Relaxed structures: Ga3NPAs

In Ga3NPAs, one As atom in 4 was replaced by S, Se or Sn. All runs used one cell of 24 atoms, in which the atoms and the lattice relaxed.

S substituting for As in Ga3NPAs (P3m1), 1 in 4, relaxed in PBEsol (VASP):
{"group": "P3m1", "cell": {"a": 7.383, "c": 9.085}, "sites": [["As", "3d", 0.0053, 0.5026, 0.741], ["Ga", "1a", 0, 0, 0.006], ["Ga", "1b", "1/3", "2/3", 0.6209], ["Ga", "1c", "2/3", "1/3", 0.3639], ["Ga", "3d", 0.1647, 0.3294, 0.3608], ["Ga", "3d", 0.3381, 0.169, 0.6281], ["Ga", "3d", 0.5004, 0.0009, 0.0082], ["N", "1b", "1/3", "2/3", 0.4091], ["N", "3d", 0.3248, 0.1624, 0.4169], ["P", "1c", "2/3", "1/3", 0.1027], ["P", "3d", 0.1661, 0.3322, 0.0982], ["S", "1a", 0, 0, 0.7373]]}

Se substituting for As in Ga3NPAs (P3m1), 1 in 4, relaxed in PBEsol (VASP):
{"group": "P3m1", "cell": {"a": 7.413, "c": 9.13}, "sites": [["As", "3d", 0.0046, 0.5023, 0.7402], ["Ga", "1a", 0, 0, 0.0187], ["Ga", "1b", "1/3", "2/3", 0.6225], ["Ga", "1c", "2/3", "1/3", 0.3609], ["Ga", "3d", 0.1662, 0.3323, 0.3614], ["Ga", "3d", 0.3451, 0.1725, 0.6247], ["Ga", "3d", 0.5008, 0.0015, 0.007], ["N", "1b", "1/3", "2/3", 0.4116], ["N", "3d", 0.3282, 0.1641, 0.4147], ["P", "1c", "2/3", "1/3", 0.1008], ["P", "3d", 0.168, 0.336, 0.0999], ["Se", "1a", 0, 0, 0.7417]]}

Sn substituting for As in Ga3NPAs (P3m1), 1 in 4, relaxed in PBEsol (VASP):
{"group": "P3m1", "cell": {"a": 7.359, "c": 9.323}, "sites": [["As", "3d", 0.5007, 0.0015, 0.7415], ["Ga", "1a", 0, 0, 0.0311], ["Ga", "1b", "1/3", "2/3", 0.6298], ["Ga", "1c", "2/3", "1/3", 0.3515], ["Ga", "3d", 0.1704, 0.3408, 0.36], ["Ga", "3d", 0.3417, 0.1709, 0.6145], ["Ga", "3d", 0.5001, 0.0002, 0.0063], ["N", "1b", "1/3", "2/3", 0.4214], ["N", "3d", 0.3408, 0.1704, 0.4085], ["P", "1c", "2/3", "1/3", 0.0971], ["P", "3d", 0.1701, 0.3402, 0.1062], ["Sn", "1a", 0, 0, 0.758]]}
